Computed properties of In4AlPAs4 (I4mm)

This crystal was modelled from In4GaPAs4 (I4mm; itself made from InAs by substitution) by replacing Ga by Al.

How was it computed?
Structure relaxed by PBE in the program VASP. Relaxed separately: the machine-learned potential PET-OMAD-S.

Computing times, on virtual CPUs of a shared server
Method | k-points | One run
PBE (VASP) | 7×7×7 | 2.2 min on 4 CPUs
rSCAN (VASP) | 7×7×7 | 7.4 min on 4 CPUs
PET-OMAD-S | n/a | under 1 s on 1 CPU
One run is the wall time to compute the 10-atom cell from scratch, at fixed geometry with those k-points, plus any analysis of its bands, orbitals and charges, which differs between methods.

The density of states is a broadened average over interpolated bands, and can be 20% or more from the value at the Fermi level itself. The formation energy's elemental references include orthorhombic P.

What does the calculation predict?
Property | PBE | PET-OMAD-S
Formation energy (eV/atom) | −0.056 | −0.070
Volume per atom (Å³) | 22.80 | 21.34
Bulk modulus (GPa) | n/a | 66
Density of states at E_F (states/eV per atom) | 0.45 | n/a

It has no band gap in PBE. With 10×10×10 k-points in place of 7×7×7, PBE gives a density of states at E_F of 0.50 states/eV per atom. The tight-binding model GFN1-xTB has no result, as it failed a test of convergence.

What is known of its stability?
At 0 K, PET-OMAD-S finds no imaginary vibration in a supercell of 40 atoms.

Where are the atoms?
The crystal is tetragonal (I4mm). Its primitive cell in fractional coordinates:
a, b, c = 3.94, 3.94, 14.954 Å; α, β, γ = 97.57°, 82.43°, 90°
P 0.2088 0.7912 0.5825
Al 0.2933 0.7067 0.4135
As 0.9928 0.0072 0.0145
As 0.3798 0.6202 0.2403
As 0.7982 0.2018 0.4035
As 0.6042 0.3958 0.7916
In 0.8991 0.1009 0.2018
In 0.7036 0.2964 0.5928
In 0.1123 0.8877 0.7754
In 0.508 0.492 0.9841